Monoclinic Sc2GaB3N6 from first principles

This crystal was built from Sc2GaAl3N6 (Cm; itself made from ScN by substitution) by replacing Al by B.

VASP relaxed the cell in PBEsol, with PBE PAW potentials (B, N, Sc_sv, Ga_d), a 520 eV cutoff, Gaussian smearing of 0.02 eV. That geometry also served for mBJ (VASP). A copy was also relaxed with the machine-learned potential PET-MAD-S 1.6+D3(BJ).

Computing times, on virtual CPUs of a shared server
Method | k-points | One run
PBEsol (VASP) | 9×5×9 | 3.5 min on 2 CPUs
mBJ (VASP) | 9×5×9 | 14 min on 6 CPUs
PET-MAD-S 1.6+D3(BJ) | n/a | under 1 s on 1 CPU
One run is the wall time to compute the 12-atom cell from scratch, at fixed geometry with those k-points, plus any analysis of its bands, orbitals and charges, which differs between methods.

An atom moved by 1.0 Å as the cell relaxed, so its bonds may not be those that it was built with. A machine-learned potential finds that this structure, once disturbed, distorts and gains at least 131 meV per atom.

Band gap (eV): PBEsol gives 0.56, mBJ gives 1.71
Formation energy (eV/atom): PBEsol gives −0.907, PET-MAD-S 1.6+D3(BJ) gives −1.001
Volume per atom (Å³): PBEsol gives 10.06, PET-MAD-S 1.6+D3(BJ) gives 10.03

In PBEsol the gap is indirect; the valence edge is mainly N p; the conduction edge is mainly Sc d.

At 0 K, PET-MAD-S 1.6+D3(BJ) finds it unstable, with imaginary vibration at the zone centre (down to 101i cm⁻¹).

The crystal is monoclinic (Cm). Its primitive cell in POSCAR format:
Sc2GaB3N6
1.0
0 2.7335 0
1.366 0 -6.0608
-7.2475 -1.3667 -0.1772
N B Sc Ga
6 3 2 1
Direct
0.8208 0.8501 0.6416
0.144 0.5561 0.288
0.4706 0.8822 0.9411
0.5028 0.3933 0.0056
0.7968 0.3401 0.5936
0.1245 0.9881 0.249
0.0229 0.9158 0.0457
0.3675 0.829 0.7349
0.0431 0.4581 0.0862
0.663 0.2825 0.326
0.3636 0.2194 0.7272
0.6805 0.7853 0.361

Ga has 5 N at 1.97 to 2.13 Å; B has 3 N at 1.45 to 1.56 Å.